Relaxed structures: Cd6ZnS7

Biaxial strain was applied to Cd6ZnS7 in the (110) plane. Positive strain is tensile. Indices refer to the conventional cell of the ordered crystal (I-4m2). The atoms and the rest of the lattice relaxed, so that the only stress is the imposed one.

Cd6ZnS7 (I-4m2), -1% biaxial strain in the (110) plane, relaxed in LDA (VASP):
{"group": "F222", "cell": {"a": 5.633, "b": 5.773, "c": 39.764}, "sites": [["Cd", "8g", 0, 0, 0.1399], ["Cd", "8g", 0, 0, 0.2867], ["Cd", "8g", 0, 0, 0.4336], ["S", "4d", 0.25, 0.25, 0.75], ["S", "8h", 0.25, 0.25, 0.0296], ["S", "8h", 0.25, 0.25, 0.1766], ["S", "8h", 0.25, 0.25, 0.6031], ["Zn", "4a", 0, 0, 0]]}

Cd6ZnS7 (I-4m2), -2% biaxial strain in the (110) plane, relaxed in LDA (VASP):
{"group": "F222", "cell": {"a": 5.576, "b": 5.855, "c": 39.362}, "sites": [["Cd", "8g", 0, 0, 0.1398], ["Cd", "8g", 0, 0, 0.2867], ["Cd", "8g", 0, 0, 0.4336], ["S", "4d", 0.25, 0.25, 0.75], ["S", "8h", 0.25, 0.25, 0.0295], ["S", "8h", 0.25, 0.25, 0.1766], ["S", "8h", 0.25, 0.25, 0.6031], ["Zn", "4a", 0, 0, 0]]}

Cd6ZnS7 (I-4m2), -3% biaxial strain in the (110) plane, relaxed in LDA (VASP):
{"group": "F222", "cell": {"a": 5.519, "b": 5.935, "c": 38.96}, "sites": [["Cd", "8g", 0, 0, 0.1398], ["Cd", "8g", 0, 0, 0.2867], ["Cd", "8g", 0, 0, 0.4337], ["S", "4d", 0.25, 0.25, 0.75], ["S", "8h", 0.25, 0.25, 0.0295], ["S", "8h", 0.25, 0.25, 0.1765], ["S", "8h", 0.25, 0.25, 0.6031], ["Zn", "4a", 0, 0, 0]]}

Cd6ZnS7 (I-4m2), -3% biaxial strain in the (110) plane, other dimensions held, relaxed in LDA (VASP):
{"group": "F222", "cell": {"a": 5.519, "b": 5.689, "c": 38.96}, "sites": [["Cd", "8g", 0, 0, 0.1398], ["Cd", "8g", 0, 0, 0.2867], ["Cd", "8g", 0, 0, 0.4337], ["S", "4d", 0.25, 0.25, 0.75], ["S", "8h", 0.25, 0.25, 0.0294], ["S", "8h", 0.25, 0.25, 0.1765], ["S", "8h", 0.25, 0.25, 0.603], ["Zn", "4a", 0, 0, 0]]}
